Relaxed structures: Hf2Ge

In Hf2Ge, one Hf atom in 16 was replaced by Ba, Lu or Re. All runs used one cell of 24 atoms, in which the atoms and the lattice relaxed.

Ba substituting for Hf in Hf2Ge (I4/mcm), 1 in 16, relaxed in r2SCAN:
{"group": "Imm2", "cell": {"a": 9.586, "b": 10.717, "c": 9.292}, "sites": [["Ba", "2a", 0, 0, 0.8625], ["Ge", "8e", 0.2396, 0.3715, 0.2497], ["Ge", "8e", 0.2498, 0.1244, 0.2452], ["Hf", "2a", 0, 0, 0.1697], ["Hf", "2b", 0, 0.5, 0.1549], ["Hf", "2b", 0, 0.5, 0.8413], ["Hf", "4c", 0.1487, 0.5, 0.5003], ["Hf", "4c", 0.1555, 0, 0.4961], ["Hf", "4d", 0, 0.2451, 0.3423], ["Hf", "4d", 0, 0.2501, 0.6574], ["Hf", "8e", 0.1571, 0.258, 0]]}

Ba substituting for Hf in Hf2Ge (I4/mcm), 1 in 16, relaxed in PBEsol:
{"group": "Imm2", "cell": {"a": 9.495, "b": 10.629, "c": 9.229}, "sites": [["Ba", "2a", 0, 0, 0.8657], ["Ge", "8e", 0.2402, 0.3724, 0.2488], ["Ge", "8e", 0.2497, 0.3754, 0.7455], ["Hf", "2a", 0, 0, 0.1726], ["Hf", "2b", 0, 0.5, 0.1538], ["Hf", "2b", 0, 0.5, 0.8408], ["Hf", "4c", 0.1489, 0.5, 0.5002], ["Hf", "4c", 0.1557, 0, 0.4965], ["Hf", "4d", 0, 0.2457, 0.3421], ["Hf", "4d", 0, 0.2497, 0.6573], ["Hf", "8e", 0.1574, 0.2568, 0.9994]]}

Lu substituting for Hf in Hf2Ge (I4/mcm), 1 in 16, relaxed in r2SCAN:
{"group": "Imm2", "cell": {"a": 9.402, "b": 10.581, "c": 9.361}, "sites": [["Ge", "8e", 0.2479, 0.3739, 0.2498], ["Ge", "8e", 0.25, 0.3751, 0.7494], ["Hf", "2a", 0, 0, 0.1592], ["Hf", "2b", 0, 0.5, 0.1551], ["Hf", "2b", 0, 0.5, 0.8448], ["Hf", "4c", 0.1537, 0.5, 0.5003], ["Hf", "4c", 0.1556, 0, 0.4989], ["Hf", "4d", 0, 0.249, 0.3443], ["Hf", "4d", 0, 0.2512, 0.6545], ["Hf", "8e", 0.1551, 0.2516, 0.0006], ["Lu", "2a", 0, 0, 0.8459]]}

Lu substituting for Hf in Hf2Ge (I4/mcm), 1 in 16, relaxed in PBEsol:
{"group": "Imm2", "cell": {"a": 9.325, "b": 10.516, "c": 9.285}, "sites": [["Ge", "8e", 0.2479, 0.3739, 0.2498], ["Ge", "8e", 0.2499, 0.3751, 0.7493], ["Hf", "2a", 0, 0, 0.1598], ["Hf", "2b", 0, 0.5, 0.1552], ["Hf", "2b", 0, 0.5, 0.8444], ["Hf", "4c", 0.1539, 0.5, 0.5002], ["Hf", "4c", 0.1559, 0, 0.499], ["Hf", "4d", 0, 0.2489, 0.3442], ["Hf", "4d", 0, 0.2511, 0.6546], ["Hf", "8e", 0.1552, 0.2516, 0.0005], ["Lu", "2a", 0, 0, 0.846]]}

Re substituting for Hf in Hf2Ge (I4/mcm), 1 in 16, relaxed in r2SCAN:
{"group": "Imm2", "cell": {"a": 9.164, "b": 10.602, "c": 9.277}, "sites": [["Ge", "8e", 0.2431, 0.1222, 0.7521], ["Ge", "8e", 0.2479, 0.1243, 0.2496], ["Hf", "2a", 0, 0, 0.1395], ["Hf", "2b", 0, 0.5, 0.1591], ["Hf", "2b", 0, 0.5, 0.8449], ["Hf", "4c", 0.157, 0, 0.5006], ["Hf", "4c", 0.1589, 0.5, 0.4995], ["Hf", "4d", 0, 0.2504, 0.6574], ["Hf", "4d", 0, 0.2531, 0.3466], ["Hf", "8e", 0.1585, 0.2528, 0.9997], ["Re", "2a", 0, 0, 0.8425]]}

Re substituting for Hf in Hf2Ge (I4/mcm), 1 in 16, relaxed in PBEsol:
{"group": "Imm2", "cell": {"a": 9.096, "b": 10.533, "c": 9.213}, "sites": [["Ge", "8e", 0.2433, 0.1226, 0.752], ["Ge", "8e", 0.2477, 0.1244, 0.2499], ["Hf", "2a", 0, 0, 0.1391], ["Hf", "2b", 0, 0.5, 0.1593], ["Hf", "2b", 0, 0.5, 0.8447], ["Hf", "4c", 0.1569, 0, 0.5007], ["Hf", "4c", 0.1591, 0.5, 0.4997], ["Hf", "4d", 0, 0.2508, 0.6572], ["Hf", "4d", 0, 0.2534, 0.3467], ["Hf", "8e", 0.1582, 0.2524, 0.9999], ["Re", "2a", 0, 0, 0.8418]]}
